Relaxed structures: HfZrC

In HfZrC, one Hf atom in 8 was replaced by Na, Y or Ta. All runs used one cell of 24 atoms, in which the atoms and the lattice relaxed.

HfZrC (Pmn21), relaxed in r2SCAN:
{"group": "Pmn2_1", "cell": {"a": 3.383, "b": 5.458, "c": 5.453}, "sites": [["C", "2a", 0, 0.7424, 0.0015], ["Hf", "2a", 0, 0.4514, 0.7016], ["Zr", "2a", 0, 0.0473, 0.2969]]}

Na substituting for Hf in HfZrC (Pmn21), 1 in 8, relaxed in r2SCAN:
24
Lattice="0 5.4455 5.4582 0 -5.4946 5.5074 6.7698 -0.0245 5.4828" pbc="T T T"
C 1.786 1.323 2.808
Zr 0 0.324 3.756
Zr 3.468 0.217 3.859
Hf 1.66 -2.473 4.361
Hf 1.736 2.938 4.418
C 0 -1.335 5.377
C 0 4.06 5.412
C 3.322 -1.461 5.509
Zr 5.043 -0.314 6.618
Zr 1.664 -0.246 6.562
Zr 1.726 5.156 6.593
Na 0 -2.976 7.116
Hf 3.354 2.429 7.136
Hf 0 2.461 7.096
Hf 3.416 -3.041 7.161
C 5.093 -4.099 8.233
C 1.677 1.371 8.208
C 4.984 1.299 8.291
Zr 0 0.224 9.305
Zr 3.302 0.192 9.342
Hf 5.11 -2.497 9.844
Hf 5.034 2.913 9.901
C 3.448 -1.486 10.992
Zr 5.106 -0.271 12.045

Na substituting for Hf in HfZrC (Pmn21), 1 in 8, relaxed in LDA:
24
Lattice="0 5.3667 5.3714 0 -5.412 5.4169 6.6463 -0.0227 5.3942" pbc="T T T"
C 1.757 1.305 2.758
Zr 0 0.316 3.704
Zr 3.399 0.211 3.81
Hf 1.639 -2.43 4.28
Hf 1.7 2.895 4.34
C 0 -1.322 5.298
C 0 4.005 5.33
C 3.276 -1.432 5.422
Zr 4.954 -0.308 6.517
Zr 1.637 -0.241 6.459
Zr 1.692 5.081 6.494
Hf 3.345 -2.993 7.035
Na 0 -2.933 6.994
Hf 0 2.427 6.975
Hf 3.301 2.397 7.013
C 5 -4.037 8.097
C 1.647 1.353 8.074
C 4.889 1.282 8.153
Zr 0 0.222 9.162
Zr 3.248 0.189 9.204
Hf 5.008 -2.453 9.674
Hf 4.947 2.872 9.734
C 3.371 -1.455 10.816
Zr 5.009 -0.264 11.853

Y substituting for Hf in HfZrC (Pmn21), 1 in 8, relaxed in r2SCAN:
24
Lattice="0 5.4441 5.4464 0 -5.5299 5.5322 6.8047 -0.0429 5.4893" pbc="T T T"
Zr 0 0.267 3.816
Zr 3.472 0.216 3.864
Hf 1.698 -2.472 4.357
Hf 1.725 2.937 4.409
C 0 -1.378 5.4
C 0 4.043 5.43
C 3.38 -1.471 5.506
Zr 1.696 -0.264 6.562
Zr 5.081 -0.347 6.64
Zr 1.724 5.14 6.597
Y 0 -3.031 7.129
Hf 0 2.429 7.098
Hf 3.375 2.412 7.123
Hf 3.43 -3.075 7.166
C 1.684 1.344 8.22
C 1.785 -4.192 8.319
C 5.12 -4.143 8.263
C 5.019 1.295 8.276
Zr 0 0.187 9.339
Zr 3.333 0.173 9.354
Hf 5.107 -2.515 9.847
Hf 5.08 2.894 9.898
C 3.425 -1.514 10.996
Zr 5.108 -0.307 12.051

Y substituting for Hf in HfZrC (Pmn21), 1 in 8, relaxed in LDA:
24
Lattice="0 5.3634 5.3663 0 -5.4432 5.4462 6.6737 -0.0399 5.4062" pbc="T T T"
Zr 3.401 0.207 3.814
Zr 0 0.259 3.763
Hf 1.668 -2.437 4.287
Hf 1.691 2.89 4.337
C 0 -1.35 5.32
C 3.319 -1.443 5.426
C 0 3.985 5.354
Zr 1.666 -0.256 6.465
Zr 4.985 -0.335 6.541
Zr 1.689 5.068 6.501
Y 0 -2.976 7.014
Hf 0 2.401 6.989
Hf 3.311 2.383 7.012
Hf 3.362 -3.02 7.052
C 5.023 -4.079 8.135
C 1.651 1.324 8.095
C 4.924 1.279 8.147
C 1.75 -4.124 8.186
Zr 0 0.185 9.202
Zr 3.273 0.167 9.22
Hf 5.005 -2.476 9.693
Hf 4.982 2.85 9.743
C 3.355 -1.483 10.833
Zr 5.008 -0.296 11.871

Ta substituting for Hf in HfZrC (Pmn21), 1 in 8, relaxed in r2SCAN:
24
Lattice="0 5.4657 5.4548 0 -5.4207 5.4098 6.7354 0.0225 5.4323" pbc="T T T"
Zr 0 0.251 3.845
Zr 3.325 0.283 3.814
Hf 1.685 -2.46 4.345
C 3.372 -1.372 5.413
C 0 4.062 5.445
C 0 -1.422 5.468
Zr 5.061 -0.212 6.517
Zr 1.685 -0.252 6.559
Hf 3.355 -2.953 7.033
Ta 0 -2.981 7.059
Hf 0 2.484 7.064
Hf 3.381 2.49 7.056
C 1.639 -3.985 8.097
C 5.043 -4.004 8.121
C 1.692 1.439 8.144
C 5.097 1.459 8.119
Zr 3.41 0.306 9.246
Zr 0 0.3 9.255
Hf 1.673 -2.394 9.733
Hf 5.05 -2.437 9.777
Hf 5.062 3.049 9.755
C 3.364 -1.35 10.845
Zr 1.674 -0.19 11.949
Zr 5.05 -0.229 11.991

Ta substituting for Hf in HfZrC (Pmn21), 1 in 8, relaxed in LDA:
24
Lattice="0 5.3851 5.3748 0 -5.3433 5.333 6.6132 0.0209 5.3539" pbc="T T T"
Zr 0 0.243 3.792
Zr 3.267 0.276 3.76
Hf 1.654 -2.431 4.28
C 3.312 -1.349 5.333
C 0 -1.399 5.389
C 0 4.004 5.367
Zr 4.97 -0.207 6.426
Zr 1.654 -0.247 6.468
Hf 3.293 -2.907 6.928
Hf 3.32 2.457 6.949
Ta 0 -2.934 6.953
Hf 0 2.449 6.958
C 4.951 -3.951 8.006
C 1.612 -3.935 7.986
C 1.662 1.414 8.027
C 5.002 1.429 8.007
Zr 0 0.289 9.124
Zr 3.346 0.297 9.114
Hf 1.642 -2.366 9.589
Hf 4.959 -2.41 9.634
Hf 4.971 2.998 9.61
C 3.301 -1.328 10.687
Zr 1.643 -0.186 11.78
Zr 4.959 -0.226 11.822
